ErLa4V5 (P4/mmm)

The starting structure is that of CeLa4Zn5 (P4/mmm), with Ce replaced by Er, and Zn replaced by V.

VASP relaxed the atoms and the lattice in PBE, with PBE PAW potentials (V_pv, La, Er_3), a 520 eV cutoff, Gaussian smearing of 0.1 eV and 5×5×5 k-points along the computed cell's own vectors. The spins are collinear and spin–orbit coupling is left out, so no moment has an orbital part. An atom's moment is the part within a sphere round it, so the atoms' moments needn't add up to the cell's. In a test, such moments on V to Ni lay typically 0.2 to 0.4 μB from measured ordered moments. In a test, a search of spin orders like the one below ended with antiparallel spins for three in four known antiferromagnets, and with parallel ones for seven in eight ferromagnets.

Computing times, on virtual CPUs of a shared server
Method | k-points | Work | Runs | Total CPU time
PBE (VASP) | 5×5×5 | 1 cell of 20 atoms, relaxed | 11 | 23 h
A total includes any relaxation, mostly from another method's geometry, and further runs for band edges, spin states, other properties or references, whose cells and meshes can differ.

The 4f electrons of Er are frozen in the core, as in Er³⁺, so no computed moment includes theirs. By Hund's rules the free ion has 9 μB, from spin and orbit together, and a crystal's field can lower that. The PBE formation energy is against the pure elements, each relaxed by the same method, and has no fitted corrections. In a test on known compounds, such values lay typically 0.05 eV per atom from measured enthalpies, and over 0.18 in one case of ten.

The crystal is tetragonal (P4/mmm). Its 20-atom cell in fractional coordinates:
a, b, c = 5.236, 5.236, 18.843 Å; α, β, γ = 82.01°, 82.01°, 90°
V 0.5452 0.0452 0.9095
V 0.6474 0.1474 0.7052
V 0.75 0.25 0.5
V 0.8526 0.3526 0.2948
V 0.9548 0.4548 0.0905
V 0.0452 0.5452 0.9095
V 0.1474 0.6474 0.7052
V 0.25 0.75 0.5
V 0.3526 0.8526 0.2948
V 0.4548 0.9548 0.0905
La 0.0964 0.0964 0.8072
La 0.1988 0.1988 0.6025
La 0.3012 0.3012 0.3975
La 0.4036 0.4036 0.1928
La 0.5964 0.5964 0.8072
La 0.6988 0.6988 0.6025
La 0.8012 0.8012 0.3975
La 0.9036 0.9036 0.1928
Er 0 0 0
Er 0.5 0.5 0

Spin moments in μB, without the 4f electrons of Er, in the same order of atoms:
PBE: 2.54 −2.59 2.60 −2.59 2.54 −2.54 2.59 −2.60 2.59 −2.54 0.00 0.00 0.00 0.00 0.00 0.00 0.00 0.00 0.00 0.00

Net spin moment of the 20-atom cell, without the 4f electrons of Er: PBE gives 0.00 μB
Formation energy: PBE gives 0.412 eV/atom
Volume: PBE gives 25.32 Å³ per atom

In PBE the state given has antiparallel spins that cancel, and no gap or one of under 0.1 eV. Its spins started with sizes of 2.5 μB on V. The cell was doubled to hold this order. The crystal was first relaxed from a start with parallel spins, and two other patterns of signs were then tried at that geometry. The lower lay 237 meV per atom of V below the first state, so it was relaxed in its turn and is the one given. The first had parallel spins, with a net moment of 30.78 μB for this cell. An order that wasn't tried may lie lower. The relaxation kept the symmetry of the atoms and their starting spins. Any distortions of under 0.02 Å were then averaged out.

As the formation energy is positive, the crystal is unstable against its elements in this method.